Relaxed structures: NiSi2

In NiSi2, one Si atom in 32 was replaced by Rh or Re. All runs used one cell of 48 atoms, in which the atoms and the lattice relaxed.

NiSi2 (Fm-3m), relaxed in r2SCAN+rVV10+SOC:
{"group": "Fm-3m", "cell": {"a": 5.37}, "sites": [["Ni", "4a", 0, 0, 0], ["Si", "8c", 0.25, 0.25, 0.25]]}

Rh substituting for Si in NiSi2 (Fm-3m), 1 in 32, relaxed in r2SCAN:
{"group": "I-43m", "cell": {"a": 10.758}, "sites": [["Ni", "8c", 0.1383, 0.1383, 0.1383], ["Ni", "24g", 0.1222, 0.1222, 0.6265], ["Rh", "2a", 0, 0, 0], ["Si", "6b", 0, 0, 0.5], ["Si", "8c", 0.2437, 0.2437, 0.7563], ["Si", "12d", 0, 0.25, 0.5], ["Si", "12e", 0, 0, 0.2351], ["Si", "24g", 0.0017, 0.2518, 0.2518]]}

Rh substituting for Si in NiSi2 (Fm-3m), 1 in 32, relaxed in PBEsol:
{"group": "I-43m", "cell": {"a": 10.767}, "sites": [["Ni", "8c", 0.1385, 0.1385, 0.1385], ["Ni", "24g", 0.1219, 0.1219, 0.6268], ["Rh", "2a", 0, 0, 0], ["Si", "6b", 0, 0, 0.5], ["Si", "8c", 0.2433, 0.2433, 0.7567], ["Si", "12d", 0, 0.25, 0.5], ["Si", "12e", 0, 0, 0.234], ["Si", "24g", 0.0021, 0.252, 0.252]]}

Rh substituting for Si in NiSi2 (Fm-3m), 1 in 32, relaxed in r2SCAN+rVV10+SOC:
{"group": "I-43m", "cell": {"a": 10.738}, "sites": [["Ni", "8c", 0.1383, 0.1383, 0.1383], ["Ni", "24g", 0.1222, 0.1222, 0.6265], ["Rh", "2a", 0, 0, 0], ["Si", "6b", 0, 0, 0.5], ["Si", "8c", 0.2436, 0.2436, 0.7564], ["Si", "12d", 0, 0.25, 0.5], ["Si", "12e", 0, 0, 0.2352], ["Si", "24g", 0.0017, 0.2518, 0.2518]]}

Re substituting for Si in NiSi2 (Fm-3m), 1 in 32, relaxed in r2SCAN:
{"group": "I-43m", "cell": {"a": 10.775}, "sites": [["Ni", "8c", 0.1357, 0.1357, 0.1357], ["Ni", "24g", 0.1226, 0.1226, 0.6261], ["Re", "2a", 0, 0, 0], ["Si", "6b", 0, 0, 0.5], ["Si", "8c", 0.2455, 0.2455, 0.7545], ["Si", "12d", 0, 0.25, 0.5], ["Si", "12e", 0, 0, 0.2392], ["Si", "24g", 0.0014, 0.2525, 0.2525]]}

Re substituting for Si in NiSi2 (Fm-3m), 1 in 32, relaxed in PBEsol:
{"group": "I-43m", "cell": {"a": 10.783}, "sites": [["Ni", "8c", 0.1367, 0.1367, 0.1367], ["Ni", "24g", 0.122, 0.122, 0.6264], ["Re", "2a", 0, 0, 0], ["Si", "6b", 0, 0, 0.5], ["Si", "8c", 0.2446, 0.2446, 0.7554], ["Si", "12d", 0, 0.25, 0.5], ["Si", "12e", 0, 0, 0.2372], ["Si", "24g", 0.0019, 0.2526, 0.2526]]}

Re substituting for Si in NiSi2 (Fm-3m), 1 in 32, relaxed in r2SCAN+rVV10+SOC:
{"group": "I-43m", "cell": {"a": 10.755}, "sites": [["Ni", "8c", 0.1355, 0.1355, 0.1355], ["Ni", "24g", 0.1226, 0.1226, 0.626], ["Re", "2a", 0, 0, 0], ["Si", "6b", 0, 0, 0.5], ["Si", "8c", 0.2455, 0.2455, 0.7545], ["Si", "12d", 0, 0.25, 0.5], ["Si", "12e", 0, 0, 0.2398], ["Si", "24g", 0.0014, 0.2524, 0.2524]]}
